Computed properties of Mg3Cd2Zn3O8 (Cm)

The starting structure is that of CdZn3O4 (P3m1), with 1/2 of the Zn replaced by Mg in one ordered arrangement.

How was it computed?
The geometry is from r2SCAN (VASP, 520 eV cutoff) under symmetry constraints. Single-point runs followed with the hybrid HSE06@PBE (GPAW). Values from PBEsol (VASP) follow a separate relaxation.

Computing times, on virtual CPUs of a shared Intel Xeon server
Method | k-points | One run
r2SCAN (VASP) | 7×4×7 | not given
PBEsol (VASP) | 7×4×7 | not given
r2SCAN+rVV10 (VASP) | 7×4×7 | not given
HSE06@PBE (GPAW) | 4×3×4 | 34 min on 8 CPUs
One run is the wall time to compute the 16-atom cell from scratch, at fixed geometry with those k-points, plus any analysis of its bands, orbitals and charges, which differs between methods.

What does the calculation predict?
Property | Method and value
Band gap (eV) | r2SCAN gives 1.05, HSE06@PBE gives 2.06, PBEsol gives 0.60
Formation energy (eV/atom) | r2SCAN gives −1.981, PBEsol gives −1.801
Volume per atom (Å³) | r2SCAN gives 12.91, PBEsol gives 12.89
Harmonic-mean electron mass (m_e) | r2SCAN gives 0.269, PBEsol gives 0.201

In r2SCAN the gap is direct; the valence edge is mainly O p.

What is known of its stability?
At 0 K, the machine-learned potential SevenNet-0 finds no imaginary vibration in a supercell of 32 atoms.

Where are the atoms?
The crystal is monoclinic (Cm). Its primitive cell in extended XYZ format, in Å:
16
Lattice="0.4886 -3.2866 0 -1.46 -0.2171 -5.551 10.8292 3.2896 -0.0026" pbc="T T T"
O -0.092 -1.693 -2.882
O 5.415 -0.875 -4.345
O 2.961 0.44 -2.776
O 7.805 1.16 -4.081
O 0.402 0.06 -0.105
O 5.894 0.876 -1.602
O 2.496 -1.309 -5.551
O 8.79 -0.373 -1.307
Mg 7.284 -0.597 -4.868
Mg 4.819 0.717 -3.289
Mg 7.776 1.156 -2.085
Zn 9.689 1.441 -4.586
Zn 10.67 -0.093 -1.809
Zn 5.833 -0.812 -0.505
Cd 2.034 -1.377 -3.45
Cd 2.536 0.377 -0.672